Computed properties of Nb4B2SnGe (P-6m2)

The starting structure is a calculated one from the Open Quantum Materials Database.

r2SCAN: meta-GGA DFT (our DFT code), gave the structure
PBEsol: plane-wave DFT (our DFT code), relaxed for itself
PET-OMat-S: machine-learned potential, relaxed for itself

Computing times, on virtual CPUs of a shared AMD EPYC server
Method | k-points | One run
r2SCAN (our DFT code) | 12×12×3 | 42 s on 1 CPU
r2SCAN (VASP) | 12×12×3 | not given
PBEsol (our DFT code) | 12×12×3 | 20 s on 1 CPU
r2SCAN+SOC (our DFT code) | 12×12×3 | 1.7 min on 1 CPU
HSE06 (our DFT code) | 11×11×3 | 36 s on 6 CPUs
HISS (our DFT code) | 11×11×3 | 45 s on 6 CPUs
PET-OMat-S | n/a | under 1 s on 1 CPU
One run is the wall time to compute the 8-atom cell from scratch, at fixed geometry with those k-points, plus any analysis of its bands, orbitals and charges, which differs between methods.

The density of states is a broadened average over interpolated bands, and can be 20% or more from the value at the Fermi level itself.

The crystal is hexagonal (P-6m2). Its primitive cell in POSCAR format:
Nb4B2SnGe
1.0
3.3132 0 0
-1.6566 2.8693 0
0 0 13.1903
B Ge Nb Sn
2 1 4 1
Direct
0.6667 0.3333 0.263
0.6667 0.3333 0.737
0.3333 0.6667 0.5
0 0 0.3565
0 0 0.6435
0.3333 0.6667 0.1705
0.3333 0.6667 0.8295
0 0 0

Property | r2SCAN | PBEsol | PET-OMat-S
Formation energy (eV/atom) | −0.529 | −0.534 | −0.490
Volume per atom (Å³) | 15.67 | 15.33 | 15.89
Bulk modulus (GPa) | n/a | 179 | 155
Density of states at E_F (states/eV per atom) | 0.48 | 0.52 | n/a
Highest phonon at Γ (cm⁻¹) | n/a | 633 | 626

It has no band gap in r2SCAN, and the states at the Fermi level are mainly Nb d. It has none in HSE06 or HISS either.

At 0 K, PBEsol finds no imaginary vibration at the zone centre.